Relaxed structures: TiMoN2

A uniaxial stress strained TiMoN2 along [1-100]. Positive strain is tensile. The atoms and the rest of the lattice relaxed, so that the only stress is the imposed one.

TiMoN2 (P-6m2), -2.4% uniaxial strain along [1-100], relaxed in PBE (GPAW):
{"group": "Amm2", "cell": {"a": 5.44, "b": 2.916, "c": 4.891}, "sites": [["Mo", "2a", 0, 0, 0.3351], ["N", "4c", 0.2472, 0, 0.0007], ["Ti", "2b", 0.5, 0, 0.6636]]}

TiMoN2 (P-6m2), -1.2% uniaxial strain along [1-100], relaxed in PBE (GPAW):
{"group": "Amm2", "cell": {"a": 5.425, "b": 2.904, "c": 4.951}, "sites": [["Mo", "2a", 0, 0, 0.3341], ["N", "4c", 0.2474, 0, 0.0004], ["Ti", "2b", 0.5, 0, 0.6651]]}

TiMoN2 (P-6m2), +1.2% uniaxial strain along [1-100], relaxed in PBE (GPAW):
{"group": "Amm2", "cell": {"a": 5.395, "b": 2.883, "c": 5.071}, "sites": [["Mo", "2a", 0, 0, 0.667], ["N", "4c", 0.2478, 0, 0.0005], ["Ti", "2b", 0.5, 0, 0.332]]}

TiMoN2 (P-6m2), +2.4% uniaxial strain along [1-100], relaxed in PBE (GPAW):
{"group": "Amm2", "cell": {"a": 5.38, "b": 2.874, "c": 5.131}, "sites": [["Mo", "2a", 0, 0, 0.6669], ["N", "4c", 0.2479, 0, 0.001], ["Ti", "2b", 0.5, 0, 0.3311]]}

TiMoN2 (P-6m2), +2.4% uniaxial strain along [1-100], other dimensions held, relaxed in PBE (GPAW):
{"group": "Amm2", "cell": {"a": 5.41, "b": 2.893, "c": 5.131}, "sites": [["Mo", "2a", 0, 0, 0.6668], ["N", "4c", 0.2474, 0, 0.0008], ["Ti", "2b", 0.5, 0, 0.3316]]}
